Relaxed structures from a DFT study of Zr on Al's site in Al2O3 (R-3c)

They can include metastable forms and reference structures, such as a clean host or a free molecule. Learned potentials proposed many of the starting structures, and made any amorphous part.

A periodic cell (Al31O48Zr, charge +1), relaxed in r2SCAN:
80
Lattice="-4.7595 -8.2436 0 -9.5189 0 0 -4.7595 -2.7479 -8.6638" pbc="T T T"
Al -9.532 -8.176 -8.464
Al -7.191 -4.172 -8.465
Al -11.828 -4.145 -8.465
Al -14.276 -8.246 -8.423
O -13.391 -9.605 -7.572
O -8.512 -9.448 -7.604
O -11.163 -8.382 -7.572
O -15.896 -8.33 -7.573
O -13.541 -6.799 -7.572
O -8.779 -6.738 -7.596
O -10.96 -5.516 -7.596
O -6.195 -5.48 -7.575
O -13.437 -4.393 -7.602
O -8.811 -4.238 -7.595
O -6.601 -2.653 -7.605
O -11.191 -2.63 -7.573
Zr -4.758 -2.75 -6.903
Al -11.882 -6.871 -6.741
Al -7.143 -6.86 -6.742
Al -9.523 -2.76 -6.742
Al -9.517 -5.497 -6.259
Al -16.582 -9.566 -6.23
Al -11.98 -9.581 -6.229
Al -14.266 -5.589 -6.227
O -14.977 -9.728 -5.399
O -10.31 -9.714 -5.373
O -12.642 -8.11 -5.398
O -7.87 -8.127 -5.411
O -15.21 -6.897 -5.399
O -10.438 -6.873 -5.421
O -12.617 -5.607 -5.409
O -7.864 -5.607 -5.422
O -5.469 -4.075 -5.376
O -10.247 -4.011 -5.421
O -8.063 -2.757 -5.411
O -12.772 -2.703 -5.374
Al -9.521 -8.23 -4.565
Al -11.88 -4.125 -4.565
Al -7.146 -4.135 -4.565
Al -14.276 -8.245 -4.545
Al -11.896 -6.865 -4.085
Al -7.142 -6.874 -4.085
Al -9.512 -2.752 -4.085
Al -4.758 -2.748 -4.052
O -8.792 -6.979 -3.254
O -11.163 -5.382 -3.254
O -8.594 -4.129 -3.254
O -3.828 -4.119 -3.255
O -6.409 -2.87 -3.254
O -4.034 -1.259 -3.255
O -10.984 -8.235 -3.236
O -6.214 -8.244 -3.238
O -13.547 -6.982 -3.238
O -6.411 -5.398 -3.236
O -11.154 -2.856 -3.235
O -8.788 -1.264 -3.238
Al -9.517 -5.497 -2.416
Al -4.751 -5.497 -2.423
Al -7.14 -1.38 -2.422
Al -2.379 -1.369 -2.422
Al -14.275 -8.245 -1.926
Al -9.522 -8.24 -1.937
Al -11.89 -4.122 -1.936
Al -7.138 -4.129 -1.936
O -7.878 -8.363 -1.109
O -10.237 -6.757 -1.088
O -12.819 -5.484 -1.107
O -8.065 -5.491 -1.088
O -10.247 -4.243 -1.088
O -5.488 -4.231 -1.095
O -7.856 -2.645 -1.108
O -3.109 -2.642 -1.096
O -5.674 -1.376 -1.096
O -12.639 -8.349 -1.042
O -5.486 -6.776 -1.042
O -10.424 -1.366 -1.042
Al -7.183 -6.866 -0.264
Al -11.868 -6.834 -0.263
Al -9.499 -2.791 -0.262
Al -4.758 -2.75 -0.25

A periodic cell (Al31O48Zr, charge -1), relaxed in r2SCAN:
80
Lattice="-4.7595 -8.2436 0 -9.5189 0 0 -4.7595 -2.7479 -8.6638" pbc="T T T"
Al -9.525 -8.156 -8.478
Al -11.819 -4.161 -8.479
Al -7.213 -4.171 -8.479
Al -14.278 -8.243 -8.439
O -13.42 -9.588 -7.584
O -8.454 -9.355 -7.594
O -11.164 -8.373 -7.587
O -15.872 -8.312 -7.585
O -13.543 -6.828 -7.584
O -8.77 -6.717 -7.613
O -10.953 -5.533 -7.613
O -6.203 -5.482 -7.587
O -13.392 -4.488 -7.591
O -8.833 -4.234 -7.612
O -11.188 -2.63 -7.589
O -6.708 -2.643 -7.596
Zr -4.761 -2.75 -7
Al -11.891 -6.882 -6.738
Al -7.132 -6.858 -6.739
Al -9.532 -2.747 -6.739
Al -9.519 -5.496 -6.286
Al -16.597 -9.555 -6.225
Al -11.982 -9.595 -6.224
Al -14.255 -5.581 -6.223
O -14.985 -9.727 -5.409
O -10.331 -9.679 -5.38
O -12.642 -8.116 -5.409
O -7.885 -8.103 -5.432
O -15.208 -6.892 -5.409
O -10.431 -6.864 -5.441
O -12.592 -5.61 -5.431
O -7.877 -5.604 -5.441
O -5.492 -4.113 -5.382
O -10.248 -4.021 -5.441
O -8.078 -2.778 -5.432
O -12.732 -2.701 -5.383
Al -9.531 -8.231 -4.585
Al -11.881 -4.117 -4.584
Al -7.144 -4.14 -4.585
Al -14.278 -8.243 -4.39
Al -4.759 -2.748 -4.153
Al -11.907 -6.861 -4.103
Al -7.143 -6.881 -4.103
Al -9.507 -2.744 -4.103
O -10.966 -8.225 -3.263
O -6.281 -8.244 -3.308
O -8.799 -6.97 -3.267
O -13.518 -6.923 -3.308
O -11.156 -5.38 -3.268
O -6.432 -5.384 -3.262
O -8.601 -4.135 -3.268
O -3.836 -4.116 -3.281
O -11.158 -2.877 -3.261
O -6.405 -2.863 -3.281
O -8.757 -1.316 -3.307
O -4.036 -1.263 -3.282
Al -4.754 -5.535 -2.476
Al -7.175 -1.359 -2.477
Al -2.347 -1.349 -2.477
Al -9.518 -5.496 -2.427
Al -9.523 -8.255 -1.965
Al -11.906 -4.113 -1.965
Al -7.128 -4.12 -1.965
O -7.88 -8.361 -1.129
O -12.485 -8.341 -1.122
Al -14.276 -8.244 -1.061
O -10.227 -6.757 -1.1
O -5.572 -6.647 -1.12
O -12.818 -5.485 -1.129
O -8.073 -5.479 -1.1
O -10.256 -4.254 -1.101
O -5.487 -4.209 -1.111
O -3.133 -2.651 -1.111
O -7.86 -2.646 -1.129
O -10.498 -1.502 -1.119
O -5.658 -1.391 -1.112
Al -4.76 -2.749 -0.274
Al -7.217 -6.855 -0.246
Al -11.846 -6.81 -0.246
Al -9.493 -2.824 -0.245

A periodic cell (Al31O48Zr, charge -1, atomic moments summing to 1.5 μB), relaxed in r2SCAN:
80
Lattice="-4.7595 -8.2436 0 -9.5189 0 0 -4.7595 -2.7479 -8.6638" pbc="T T T"
Al -14.282 -8.246 -8.425
Al -9.516 -8.196 -8.437
Al -7.165 -4.155 -8.446
Al -11.866 -4.14 -8.436
O -13.431 -9.585 -7.57
O -8.423 -9.375 -7.643
O -11.167 -8.36 -7.58
O -15.87 -8.313 -7.569
O -13.539 -6.851 -7.57
O -8.772 -6.729 -7.589
O -10.947 -5.526 -7.594
O -6.211 -5.503 -7.586
O -13.396 -4.542 -7.648
O -8.818 -4.243 -7.593
O -11.164 -2.636 -7.584
O -6.75 -2.625 -7.641
Zr -4.793 -2.743 -6.905
Al -11.897 -6.875 -6.742
Al -7.127 -6.868 -6.74
Al -9.518 -2.748 -6.744
Al -16.626 -9.589 -6.253
Al -14.251 -5.525 -6.267
Al -9.514 -5.495 -6.266
Al -11.933 -9.606 -6.245
O -14.995 -9.726 -5.397
O -12.639 -8.123 -5.395
O -7.863 -8.118 -5.402
O -15.196 -6.879 -5.401
O -10.435 -6.858 -5.415
O -12.609 -5.622 -5.398
O -7.865 -5.607 -5.416
O -10.24 -4.016 -5.418
O -8.073 -2.755 -5.4
O -10.365 -9.634 -5.279
O -5.483 -4.128 -5.307
O -12.717 -2.714 -5.323
Al -14.277 -8.242 -4.556
Al -9.524 -8.219 -4.56
Al -11.882 -4.125 -4.565
Al -7.139 -4.132 -4.561
Al -11.902 -6.869 -4.091
Al -7.133 -6.873 -4.093
Al -9.511 -2.747 -4.093
Al -4.758 -2.734 -4.12
O -8.792 -6.97 -3.261
O -11.159 -5.381 -3.258
O -8.596 -4.134 -3.261
O -10.99 -8.211 -3.205
O -6.212 -8.243 -3.242
O -13.55 -6.98 -3.235
O -6.416 -5.412 -3.212
O -3.826 -4.11 -3.247
O -11.139 -2.859 -3.22
O -6.402 -2.875 -3.247
O -8.787 -1.26 -3.244
O -4.036 -1.255 -3.249
Al -9.517 -5.496 -2.413
Al -4.742 -5.489 -2.415
Al -7.137 -1.388 -2.416
Al -2.386 -1.367 -2.418
Al -14.275 -8.249 -1.897
Al -9.534 -8.245 -1.94
Al -11.889 -4.108 -1.942
Al -7.127 -4.138 -1.941
O -12.619 -8.361 -1.07
O -7.895 -8.354 -1.144
O -10.244 -6.752 -1.094
O -12.805 -5.474 -1.134
O -8.065 -5.5 -1.098
O -10.241 -4.241 -1.096
O -5.48 -4.237 -1.086
O -7.851 -2.666 -1.149
O -3.114 -2.638 -1.09
O -10.443 -1.385 -1.075
O -5.677 -1.381 -1.089
O -5.485 -6.774 -1.039
Al -7.196 -6.877 -0.251
Al -11.879 -6.837 -0.254
Al -9.482 -2.786 -0.255
Al -4.759 -2.746 -0.242

A periodic cell (Al31O48Zr, charge -3), relaxed in r2SCAN:
80
Lattice="-4.7595 -8.2436 0 -9.5189 0 0 -4.7595 -2.7479 -8.6638" pbc="T T T"
Al -9.523 -8.145 -8.474
Al -7.214 -4.172 -8.48
Al -14.285 -8.303 -8.444
Al -12.033 -4.025 -8.218
O -6.674 -2.64 -7.669
O -13.359 -9.596 -7.593
O -8.463 -9.295 -7.6
O -11.144 -8.358 -7.595
O -15.878 -8.299 -7.602
O -13.546 -6.96 -7.575
O -8.821 -6.687 -7.609
O -11.001 -5.477 -7.586
O -6.309 -5.536 -7.611
O -8.834 -4.225 -7.61
O -10.993 -2.516 -7.602
O -13.566 -4.761 -7.437
Zr -4.636 -2.848 -7.01
Al -7.177 -6.882 -6.763
Al -11.912 -6.892 -6.749
Al -9.451 -2.723 -6.733
Al -16.568 -9.583 -6.278
Al -11.888 -9.625 -6.268
Al -9.528 -5.486 -6.29
Al -14.289 -5.633 -6.112
O -10.417 -6.866 -5.456
O -14.955 -9.721 -5.4
O -10.272 -9.711 -5.39
O -12.604 -8.153 -5.414
O -7.885 -8.115 -5.45
O -15.251 -6.929 -5.414
O -12.563 -5.629 -5.414
O -7.886 -5.604 -5.428
O -10.226 -4.015 -5.422
O -8.037 -2.785 -5.445
O -5.493 -4.136 -5.317
O -12.662 -2.704 -5.343
Al -9.516 -8.245 -4.61
Al -11.865 -4.131 -4.562
Al -7.14 -4.142 -4.56
Al -14.271 -8.261 -4.389
Al -4.752 -2.747 -4.154
Al -11.898 -6.881 -4.107
Al -7.145 -6.889 -4.11
Al -9.504 -2.739 -4.102
O -13.567 -6.847 -3.451
O -6.292 -8.255 -3.333
O -10.912 -8.239 -3.334
O -8.791 -6.962 -3.282
O -11.152 -5.388 -3.266
O -8.603 -4.128 -3.264
O -3.834 -4.108 -3.269
O -6.41 -2.852 -3.255
O -8.74 -1.328 -3.328
O -4.022 -1.268 -3.283
O -6.442 -5.39 -3.243
O -11.146 -2.88 -3.239
Al -4.754 -5.557 -2.466
Al -2.344 -1.333 -2.464
Al -9.517 -5.497 -2.42
Al -7.178 -1.308 -2.421
Al -9.537 -8.251 -1.983
Al -11.923 -4.09 -1.948
Al -7.148 -4.08 -1.941
O -12.49 -8.034 -1.516
O -7.9 -8.349 -1.157
O -10.212 -6.741 -1.118
O -5.522 -6.691 -1.108
O -8.058 -5.486 -1.118
O -12.835 -5.433 -1.129
O -10.265 -4.26 -1.109
O -5.52 -4.192 -1.091
O -7.918 -2.613 -1.101
O -3.184 -2.631 -1.116
O -10.526 -1.498 -1.114
O -5.718 -1.333 -1.124
Al -14.142 -8.314 -0.952
Al -11.888 -6.854 -0.269
Al -7.183 -6.872 -0.269
Al -4.844 -2.684 -0.272
Al -9.537 -2.86 -0.193

A periodic cell (Al31O48Zr, charge -3, atomic moments summing to 1.4 μB), relaxed in r2SCAN:
80
Lattice="-4.7595 -8.2436 0 -9.5189 0 0 -4.7595 -2.7479 -8.6638" pbc="T T T"
Al -9.527 -8.173 -8.459
Al -7.161 -4.142 -8.46
Al -14.285 -8.247 -8.45
Al -11.968 -4.087 -8.391
O -13.432 -9.581 -7.598
O -8.426 -9.302 -7.624
O -15.865 -8.305 -7.598
O -11.167 -8.342 -7.594
O -13.55 -6.916 -7.561
O -8.784 -6.704 -7.612
O -10.95 -5.504 -7.61
O -6.238 -5.525 -7.585
O -8.818 -4.225 -7.611
O -11.132 -2.598 -7.603
O -6.743 -2.589 -7.637
O -13.329 -4.724 -7.388
Zr -4.697 -2.85 -7.031
Al -7.147 -6.884 -6.755
Al -9.507 -2.731 -6.753
Al -11.908 -6.867 -6.746
Al -16.631 -9.59 -6.263
Al -11.927 -9.613 -6.262
Al -9.52 -5.492 -6.3
Al -14.26 -5.606 -6.153
O -10.418 -6.868 -5.454
O -14.992 -9.732 -5.419
O -10.308 -9.702 -5.38
O -12.623 -8.149 -5.407
O -7.893 -8.11 -5.448
O -15.229 -6.912 -5.407
O -12.565 -5.655 -5.364
O -7.884 -5.607 -5.431
O -10.239 -4.027 -5.435
O -8.068 -2.783 -5.441
O -5.508 -4.148 -5.32
O -12.7 -2.723 -5.344
Al -9.53 -8.247 -4.608
Al -11.875 -4.135 -4.565
Al -7.15 -4.14 -4.57
Al -14.281 -8.256 -4.398
Al -4.757 -2.76 -4.173
Al -11.904 -6.877 -4.1
Al -7.149 -6.881 -4.111
Al -9.516 -2.742 -4.117
O -6.305 -8.256 -3.352
O -13.545 -6.9 -3.371
O -10.932 -8.231 -3.31
O -8.799 -6.959 -3.278
O -11.145 -5.384 -3.255
O -8.602 -4.123 -3.266
O -3.84 -4.115 -3.267
O -11.158 -2.887 -3.263
O -6.411 -2.856 -3.261
O -8.75 -1.327 -3.329
O -4.041 -1.268 -3.286
O -6.443 -5.392 -3.238
Al -4.75 -5.555 -2.459
Al -7.172 -1.326 -2.465
Al -2.365 -1.335 -2.483
Al -9.514 -5.484 -2.417
Al -9.537 -8.245 -1.972
Al -11.905 -4.083 -1.948
Al -7.133 -4.091 -1.947
O -12.44 -8.158 -1.357
O -7.904 -8.338 -1.158
O -10.56 -1.499 -1.198
O -10.217 -6.73 -1.113
O -5.532 -6.694 -1.109
O -8.06 -5.472 -1.113
O -12.819 -5.445 -1.145
O -10.244 -4.221 -1.092
O -5.503 -4.207 -1.097
O -7.883 -2.604 -1.107
O -3.164 -2.635 -1.109
O -5.696 -1.357 -1.11
Al -14.189 -8.331 -0.976
Al -7.204 -6.858 -0.258
Al -11.868 -6.8 -0.266
Al -4.793 -2.712 -0.267
Al -9.508 -2.748 -0.164

A periodic cell (Al31O48Zr, charge -2, atomic moments summing to 0.7 μB), relaxed in r2SCAN:
80
Lattice="-4.7595 -8.2436 0 -9.5189 0 0 -4.7595 -2.7479 -8.6638" pbc="T T T"
Al -9.527 -8.154 -8.464
Al -7.219 -4.164 -8.485
Al -14.28 -8.268 -8.444
Al -11.942 -4.086 -8.42
O -6.697 -2.63 -7.656
O -13.407 -9.597 -7.594
O -8.455 -9.308 -7.593
O -11.163 -8.36 -7.593
O -15.87 -8.303 -7.591
O -13.552 -6.898 -7.574
O -8.788 -6.697 -7.612
O -10.974 -5.501 -7.609
O -6.238 -5.495 -7.59
O -8.835 -4.224 -7.612
O -11.139 -2.595 -7.597
O -13.424 -4.65 -7.491
Zr -4.705 -2.812 -6.998
Al -11.9 -6.88 -6.748
Al -7.147 -6.864 -6.747
Al -9.512 -2.736 -6.743
Al -11.933 -9.614 -6.252
Al -9.524 -5.488 -6.294
Al -16.601 -9.565 -6.248
Al -14.259 -5.604 -6.182
O -10.423 -6.863 -5.452
O -14.977 -9.726 -5.414
O -10.302 -9.688 -5.381
O -12.624 -8.138 -5.412
O -7.883 -8.102 -5.437
O -15.22 -6.904 -5.407
O -12.576 -5.63 -5.405
O -7.88 -5.601 -5.437
O -10.24 -4.018 -5.435
O -8.058 -2.782 -5.442
O -12.701 -2.704 -5.363
O -5.485 -4.136 -5.341
Al -9.525 -8.235 -4.598
Al -11.874 -4.124 -4.573
Al -7.137 -4.141 -4.578
Al -14.272 -8.25 -4.393
Al -4.754 -2.749 -4.158
Al -11.9 -6.868 -4.112
Al -7.142 -6.883 -4.105
Al -9.505 -2.741 -4.109
O -6.286 -8.25 -3.327
O -10.944 -8.226 -3.295
O -8.798 -6.963 -3.275
O -13.525 -6.907 -3.347
O -11.151 -5.381 -3.265
O -8.599 -4.128 -3.265
O -3.834 -4.113 -3.273
O -11.153 -2.877 -3.254
O -6.406 -2.86 -3.268
O -8.749 -1.321 -3.316
O -4.034 -1.266 -3.283
O -6.436 -5.389 -3.247
Al -4.752 -5.548 -2.466
Al -7.165 -1.34 -2.47
Al -2.35 -1.339 -2.477
Al -9.518 -5.493 -2.424
Al -9.536 -8.251 -1.971
Al -11.913 -4.099 -1.958
Al -7.136 -4.1 -1.953
O -12.443 -8.244 -1.258
O -7.899 -8.353 -1.152
O -10.224 -6.744 -1.106
O -5.544 -6.677 -1.109
O -12.823 -5.463 -1.134
O -8.066 -5.479 -1.109
O -10.259 -4.25 -1.101
O -5.503 -4.206 -1.101
O -7.89 -2.615 -1.112
O -3.161 -2.644 -1.11
O -10.527 -1.501 -1.127
O -5.688 -1.371 -1.113
Al -14.215 -8.285 -1.003
Al -7.205 -6.864 -0.262
Al -4.803 -2.721 -0.269
Al -11.867 -6.804 -0.246
Al -9.517 -2.831 -0.209

A periodic cell (Al31O48Zr, atomic moments summing to 0.8 μB), relaxed in r2SCAN:
80
Lattice="-4.7595 -8.2436 0 -9.5189 0 0 -4.7595 -2.7479 -8.6638" pbc="T T T"
Al -9.512 -8.191 -8.455
Al -7.194 -4.169 -8.473
Al -11.844 -4.14 -8.464
Al -14.281 -8.245 -8.433
O -13.405 -9.594 -7.576
O -8.45 -9.412 -7.642
O -11.161 -8.371 -7.582
O -15.88 -8.314 -7.58
O -13.539 -6.825 -7.579
O -8.771 -6.729 -7.602
O -10.951 -5.522 -7.605
O -6.201 -5.48 -7.585
O -13.397 -4.478 -7.63
O -8.815 -4.236 -7.601
O -11.175 -2.632 -7.591
O -6.668 -2.638 -7.633
Zr -4.82 -2.775 -6.914
Al -9.528 -2.751 -6.75
Al -11.886 -6.87 -6.75
Al -7.133 -6.859 -6.745
Al -16.616 -9.57 -6.264
Al -14.256 -5.56 -6.253
Al -9.518 -5.492 -6.271
Al -11.97 -9.58 -6.235
O -14.996 -9.726 -5.408
O -12.645 -8.113 -5.401
O -7.867 -8.119 -5.412
O -15.204 -6.889 -5.406
O -10.438 -6.86 -5.426
O -12.612 -5.617 -5.409
O -7.87 -5.607 -5.425
O -10.252 -4.009 -5.429
O -8.071 -2.751 -5.413
O -12.773 -2.703 -5.374
O -10.334 -9.661 -5.339
O -5.481 -4.131 -5.329
Al -14.284 -8.243 -4.556
Al -9.525 -8.219 -4.572
Al -11.892 -4.118 -4.577
Al -7.148 -4.138 -4.568
Al -11.901 -6.862 -4.094
Al -7.14 -6.873 -4.096
Al -9.516 -2.749 -4.098
Al -4.771 -2.743 -4.101
O -8.794 -6.974 -3.261
O -11.163 -5.375 -3.263
O -8.599 -4.13 -3.267
O -3.828 -4.109 -3.26
O -6.411 -2.871 -3.259
O -8.792 -1.261 -3.25
O -4.04 -1.256 -3.262
O -10.989 -8.223 -3.231
O -6.216 -8.243 -3.243
O -13.552 -6.979 -3.244
O -6.419 -5.406 -3.226
O -11.154 -2.849 -3.24
Al -9.519 -5.494 -2.421
Al -4.747 -5.49 -2.425
Al -7.142 -1.383 -2.427
Al -2.389 -1.364 -2.431
Al -14.273 -8.244 -1.918
Al -9.532 -8.241 -1.948
Al -11.888 -4.112 -1.95
Al -7.134 -4.135 -1.947
O -12.621 -8.358 -1.077
O -7.888 -8.36 -1.128
O -10.242 -6.753 -1.098
O -12.81 -5.474 -1.134
O -8.067 -5.495 -1.099
O -10.244 -4.236 -1.1
O -5.484 -4.236 -1.099
O -7.852 -2.659 -1.139
O -3.114 -2.638 -1.102
O -5.674 -1.381 -1.102
O -5.484 -6.774 -1.047
O -10.428 -1.367 -1.049
Al -7.186 -6.865 -0.267
Al -11.879 -6.837 -0.269
Al -9.481 -2.789 -0.262
Al -4.763 -2.753 -0.254

A periodic cell (Al31O48Zr, charge -2, atomic moments summing to 0.7 μB), relaxed in r2SCAN:
80
Lattice="-4.7595 -8.2436 0 -9.5189 0 0 -4.7595 -2.7479 -8.6638" pbc="T T T"
Al -9.517 -8.154 -8.474
Al -7.171 -4.147 -8.464
Al -14.287 -8.245 -8.444
Al -11.858 -4.14 -8.45
O -13.445 -9.574 -7.587
O -8.435 -9.319 -7.612
O -11.158 -8.361 -7.589
O -15.868 -8.308 -7.588
O -13.54 -6.86 -7.585
O -8.768 -6.708 -7.614
O -10.945 -5.527 -7.613
O -6.21 -5.504 -7.592
O -13.374 -4.563 -7.568
O -8.824 -4.231 -7.615
O -11.174 -2.625 -7.591
O -6.779 -2.604 -7.588
Zr -4.785 -2.746 -6.979
Al -11.894 -6.879 -6.745
Al -7.131 -6.868 -6.744
Al -9.525 -2.741 -6.747
Al -9.515 -5.493 -6.295
Al -16.62 -9.572 -6.24
Al -11.967 -9.606 -6.224
Al -14.253 -5.569 -6.235
O -14.995 -9.731 -5.415
O -12.636 -8.122 -5.413
O -7.888 -8.103 -5.434
O -15.207 -6.89 -5.415
O -10.426 -6.862 -5.443
O -12.585 -5.62 -5.426
O -7.876 -5.604 -5.439
O -5.488 -4.131 -5.353
O -10.245 -4.026 -5.444
O -8.081 -2.783 -5.428
O -12.723 -2.716 -5.365
O -10.342 -9.665 -5.341
Al -9.53 -8.229 -4.582
Al -11.88 -4.125 -4.584
Al -7.139 -4.14 -4.58
Al -14.278 -8.246 -4.397
Al -4.757 -2.746 -4.157
Al -11.906 -6.864 -4.111
Al -7.139 -6.881 -4.111
Al -9.508 -2.746 -4.113
O -10.962 -8.218 -3.26
O -6.287 -8.248 -3.329
O -8.797 -6.967 -3.271
O -13.519 -6.917 -3.331
O -11.152 -5.382 -3.271
O -6.434 -5.388 -3.255
O -8.601 -4.137 -3.269
O -3.835 -4.115 -3.275
O -11.157 -2.885 -3.268
O -6.404 -2.866 -3.271
O -8.748 -1.322 -3.331
O -4.034 -1.263 -3.275
Al -4.749 -5.545 -2.474
Al -7.18 -1.354 -2.472
Al -2.343 -1.348 -2.479
Al -9.518 -5.495 -2.424
Al -9.525 -8.255 -1.963
Al -11.905 -4.104 -1.965
Al -7.125 -4.116 -1.96
O -12.484 -8.331 -1.155
O -10.497 -1.528 -1.168
O -7.876 -8.354 -1.142
O -10.232 -6.754 -1.105
O -5.563 -6.648 -1.124
O -12.814 -5.475 -1.143
O -8.071 -5.481 -1.105
O -10.252 -4.252 -1.102
O -5.485 -4.203 -1.106
O -7.863 -2.644 -1.134
O -3.133 -2.643 -1.11
O -5.664 -1.382 -1.107
Al -14.279 -8.269 -0.976
Al -4.758 -2.732 -0.27
Al -7.217 -6.855 -0.241
Al -11.864 -6.814 -0.245
Al -9.491 -2.814 -0.23

A periodic cell (Al75O114Zr, charge +1), relaxed in r2SCAN:
190
Lattice="7.1392 9.6176 4.3319 11.8987 -1.3739 -4.3319 -4.7595 10.9915 -4.3319" pbc="T T T"
O 7.978 7.971 -7.605
O 5.295 9.714 -7.605
O 8.146 11.166 -7.605
Zr 7.138 9.617 -6.907
Al 7.147 6.774 -6.227
Al 4.673 11.032 -6.227
Al 9.598 11.046 -6.227
O 8.791 4.232 -5.408
O 6.208 5.465 -5.4
O 10.976 5.501 -5.417
O 4.032 6.755 -5.415
O 8.796 6.753 -5.407
O 6.423 8.293 -5.371
O 1.656 8.353 -5.418
O 11.172 8.358 -5.415
O 3.831 9.615 -5.407
O 8.644 9.659 -5.371
O 1.649 10.88 -5.408
O 6.351 10.9 -5.37
O 11.201 10.887 -5.4
O 4.01 12.5 -5.4
O 8.791 12.484 -5.407
O 6.214 13.74 -5.415
O 10.978 13.74 -5.408
O 8.786 14.998 -5.417
Al 7.143 4.108 -4.557
Al 11.903 4.148 -4.576
Al 0.021 8.227 -4.576
Al 4.746 8.23 -4.551
Al 9.537 8.238 -4.551
Al 2.366 12.369 -4.557
Al 7.135 12.384 -4.551
Al 11.909 12.375 -4.557
Al 9.494 16.477 -4.576
Al 11.88 1.453 -4.132
Al 4.756 5.486 -4.081
Al 9.517 5.493 -4.085
Al -2.302 9.594 -4.132
Al 2.379 9.62 -4.085
Al 11.909 9.619 -4.081
Al 4.753 13.747 -4.081
Al 9.522 13.738 -4.085
Al 11.84 17.805 -4.132
Al 7.139 9.617 -4.04
O 12.629 2.887 -3.254
O 10.441 4.122 -3.251
O 12.626 5.391 -3.252
O 0.736 6.978 -3.252
O -1.434 8.228 -3.254
O 0.729 9.506 -3.251
O 10.248 15.225 -3.251
O 8.056 16.482 -3.252
O 10.223 17.736 -3.254
O 8.021 0.027 -3.238
O 10.247 1.246 -3.237
O 7.868 2.859 -3.244
O 5.683 4.119 -3.24
O 3.107 5.385 -3.247
O 7.866 5.384 -3.245
O 5.483 6.972 -3.238
O 10.248 6.98 -3.246
O 3.301 8.244 -3.246
O 8.066 8.244 -3.239
O 12.82 8.242 -3.247
O 5.487 9.502 -3.239
O 10.259 9.505 -3.238
O -1.664 11.112 -3.237
O 3.11 11.104 -3.245
O 7.866 11.106 -3.239
O 12.63 11.105 -3.24
O 0.922 12.366 -3.244
O 5.677 12.375 -3.238
O 10.442 12.363 -3.245
O -1.607 13.65 -3.238
O 3.106 13.629 -3.24
O 7.869 13.628 -3.246
O 12.629 13.627 -3.244
O 5.49 15.225 -3.247
O 15.005 15.176 -3.238
O 12.836 16.494 -3.237
Al 4.757 2.753 -2.403
Al 9.518 2.759 -2.401
Al 14.281 2.764 -2.409
Al -2.367 6.86 -2.409
Al 2.381 6.872 -2.405
Al 7.137 6.866 -2.399
Al 11.896 6.869 -2.405
Al 0.011 10.987 -2.401
Al 4.758 10.995 -2.399
Al 9.523 10.991 -2.399
Al 14.275 10.986 -2.403
Al 2.387 15.113 -2.403
Al 7.141 15.111 -2.405
Al 11.89 15.106 -2.401
Al 9.504 19.229 -2.409
Al 4.765 0.003 -1.93
Al 2.384 4.133 -1.934
Al 7.138 4.124 -1.917
Al 11.894 4.127 -1.925
Al 0.007 8.244 -1.925
Al 4.76 8.241 -1.914
Al 9.521 8.245 -1.914
Al 14.266 8.241 -1.934
Al 2.383 12.365 -1.917
Al 7.137 12.366 -1.914
Al 11.898 12.363 -1.917
Al 16.652 12.368 -1.93
Al 0 16.48 -1.93
Al 4.768 16.477 -1.934
Al 9.517 16.48 -1.925
O 4.041 1.488 -1.082
O 1.458 2.765 -1.104
O 6.217 2.75 -1.076
O -0.732 4.022 -1.087
O 4.031 4.015 -1.082
O 8.79 4.015 -1.081
O 1.651 5.612 -1.086
O 6.41 5.609 -1.077
O 11.166 5.607 -1.085
O 15.921 5.598 -1.087
O 3.838 6.87 -1.08
O 8.597 6.873 -1.079
O 13.352 6.867 -1.086
O 1.653 8.136 -1.085
O 6.411 8.133 -1.077
O 11.169 8.132 -1.08
O 15.914 8.123 -1.104
O 4.034 9.727 -1.079
O 8.789 9.729 -1.077
O 13.546 9.726 -1.083
O 1.463 10.989 -1.081
O 6.218 10.99 -1.077
O 10.975 10.989 -1.077
O 15.729 10.999 -1.082
O 4.033 12.254 -1.077
O 8.787 12.252 -1.078
O 13.547 12.252 -1.076
O 1.654 13.85 -1.076
O 6.411 13.85 -1.08
O 11.166 13.848 -1.081
O 3.842 15.111 -1.083
O 8.599 15.109 -1.085
O 1.648 16.366 -1.082
O 6.415 16.373 -1.086
O 4.046 17.964 -1.104
O 6.23 19.232 -1.087
Al 2.412 1.414 -0.259
Al 16.608 9.624 -0.259
Al 2.398 17.814 -0.259
Al 4.759 5.499 -0.241
Al 9.518 5.498 -0.243
Al 2.382 9.617 -0.243
Al 7.139 9.617 -0.242
Al 11.896 9.615 -0.241
Al 4.763 13.738 -0.241
Al 9.518 13.737 -0.243
Al 4.781 2.764 0.244
Al 2.379 6.871 0.237
Al 7.142 6.868 0.244
Al 11.897 6.868 0.237
Al 4.757 10.989 0.244
Al 9.519 10.994 0.244
Al 14.254 11.002 0.244
Al 2.383 15.086 0.244
Al 7.142 15.113 0.237
O 5.499 4.243 1.086
O 3.304 5.502 1.083
O 8.063 5.495 1.085
O 5.494 6.764 1.093
O 10.252 6.756 1.076
O 3.105 8.352 1.076
O 7.867 8.357 1.092
O 12.621 8.354 1.083
O 5.684 9.618 1.092
O 10.433 9.619 1.093
O 3.108 10.879 1.085
O 7.867 10.877 1.092
O 12.613 10.883 1.086
O 5.491 12.469 1.093
O 10.248 12.478 1.085
O 3.306 13.725 1.086
O 8.061 13.744 1.076
O 5.493 14.996 1.083
Al 4.752 8.247 1.91
Al 9.52 8.234 1.911
Al 7.147 12.37 1.911
Al 7.139 9.617 2.399
O 6.231 8.25 3.29
O 8.778 9.514 3.291
O 6.41 11.088 3.291
